Crystal record: Zr4AgAl3 (Pmmm)

This crystal was modelled from Sc4AgAl3 (Pmmm) by replacing Sc by Zr.

We optimised the atoms and lattice with plane-wave r2SCAN in our DFT code, keeping the symmetry. For comparison we relaxed it with the hybrid HSE06 (our DFT code) and PBEsol (our DFT code).

Computing times, on virtual CPUs of a shared AMD EPYC server
Method | k-points | One run
r2SCAN (our DFT code) | 11×8×4 | 66 s on 1 CPU
PBEsol (our DFT code) | 11×8×4 | 55 s on 1 CPU
TPSS (VASP) | 11×8×4 | not given
HSE06 (our DFT code) | 9×7×3 | 34 s on 4 CPUs
One run is the wall time to compute the 8-atom cell from scratch, at fixed geometry with those k-points, plus any analysis of its bands, orbitals and charges, which differs between methods.

The cell's proportions changed by 37% as it relaxed. The resistivity is only the part that phonons cause in a perfect, ordered crystal, by the Boltzmann equation with harmonic phonons and no thermal expansion. In tests, half of 74 compounds measured 1.1 to 2 times r2SCAN's value, or 1.2 to 2.1 times PBEsol's, in part from their defects. A quarter measured more, carbides often several times as much, and a few about a third less than was computed. The mean over directions is the inverse of the mean conductivity, and is near a polycrystal's value. HSE06 tends to make a metal's bands too wide and its moments too large, so a GGA is often nearer to measurement.

The crystal is orthorhombic, Pmmm (No. 47), with a = 4.172 Å, b = 4.314 Å, c = 8.631 Å. Its sites are Al 1h (1/2, 1/2, 1/2), 2s (1/2, 0, 0.250); Zr 1a (0, 0, 0), 1c (0, 0, 1/2), 2r (0, 1/2, 0.254); Ag 1f (1/2, 1/2, 0).

Formation energy (eV/atom): r2SCAN gives −0.360, HSE06 gives −0.353, PBEsol gives −0.358
Volume per atom (Å³): r2SCAN gives 19.42, HSE06 gives 19.42, PBEsol gives 18.88
Resistivity from phonons at 300 K (mean over directions), in μΩ cm: r2SCAN gives 45.9, PBEsol gives 33.6
Bulk modulus (GPa): PBEsol gives 112

It has no band gap in r2SCAN, and the states at the Fermi level are mainly Zr d. It has none in HSE06 either. All-electron WC in the program FLEUR has no result, as it didn't converge within the allowed steps.

At 0 K, r2SCAN finds no imaginary vibration in a supercell of 144 atoms.